Relaxed structures: AlN

The crystal structure of AlN was changed from P63/mmc to zinc blende, wurtzite or NiAs type. The composition was held, and the atoms and the lattice relaxed within each structure's symmetry.

AlN (P63/mmc), started as P63/mmc, relaxed in r2SCAN (GPAW):
{"group": "P6_3/mmc", "cell": {"a": 3.293, "c": 4.161}, "sites": [["Al", "2d", "1/3", "2/3", 0.75], ["N", "2c", "1/3", "2/3", 0.25]]}

AlN (P63/mmc), started as P63/mmc, relaxed in PBE+D3(BJ) (CP2K):
{"group": "P6_3/mmc", "cell": {"a": 3.287, "c": 4.147}, "sites": [["Al", "2d", "1/3", "2/3", 0.75], ["N", "2c", "1/3", "2/3", 0.25]]}

AlN (F-43m), relaxed in PBE+D3(BJ) (CP2K):
{"group": "F-43m", "cell": {"a": 4.366}, "sites": [["Al", "4a", 0, 0, 0], ["N", "4d", 0.25, 0.25, 0.75]]}

AlN (P63/mmc), started as NiAs type, relaxed in PBE+D3(BJ) (CP2K):
{"group": "P6_3/mmc", "cell": {"a": 2.829, "c": 4.84}, "sites": [["Al", "2a", 0, 0, 0], ["N", "2c", "1/3", "2/3", 0.25]]}
